Trigonal Mg2AlNbO6 from first principles

The starting structure is that of MgSiO3 (R-3), with Si replaced by equal parts of Al and Nb in one ordered arrangement.

Structure relaxed by PBE in the program VASP. Relaxed separately: the machine-learned potential SevenNet-0.

Computing times, on virtual CPUs of a shared server
Method | k-points | One run
PBE (VASP) | 6×6×6 | not given
MS2 (GPAW) | 6×6×6 | 4.5 min on 6 CPUs
SevenNet-0 | n/a | under 1 s on 1 CPU
One run is the wall time to compute the 10-atom cell from scratch, at fixed geometry with those k-points, plus any analysis of its bands, orbitals and charges, which differs between methods.

The crystal is trigonal (R3). Its primitive cell in fractional coordinates:
a, b, c = 5.511, 5.511, 5.511 Å; α, β, γ = 54.99°, 54.99°, 54.99°
O 0.782 0.0455 0.4331
O 0.4331 0.782 0.0455
O 0.0455 0.4331 0.782
O 0.2327 0.9514 0.5495
O 0.9514 0.5495 0.2327
O 0.5495 0.2327 0.9514
Mg 0.3594 0.3594 0.3594
Mg 0.6465 0.6465 0.6465
Al 0.1471 0.1471 0.1471
Nb 0.8529 0.8529 0.8529

Mg has 6 O at 2.06 to 2.21 Å; Nb has 6 O at 1.93 to 2.09 Å; Al has 6 O at 1.87 to 2.04 Å.

Property | Method and value
Formation energy (eV/atom) | PBE gives −2.812, SevenNet-0 gives −2.773
Mean static permittivity | PBE gives 15.9
Bulk modulus (GPa) | PBE gives 161, SevenNet-0 gives 158
Mean electronic permittivity | PBE gives 3.97
Shear modulus (GPa) | PBE gives 84, SevenNet-0 gives 74

At 0 K, PBE finds no imaginary vibration at the zone centre.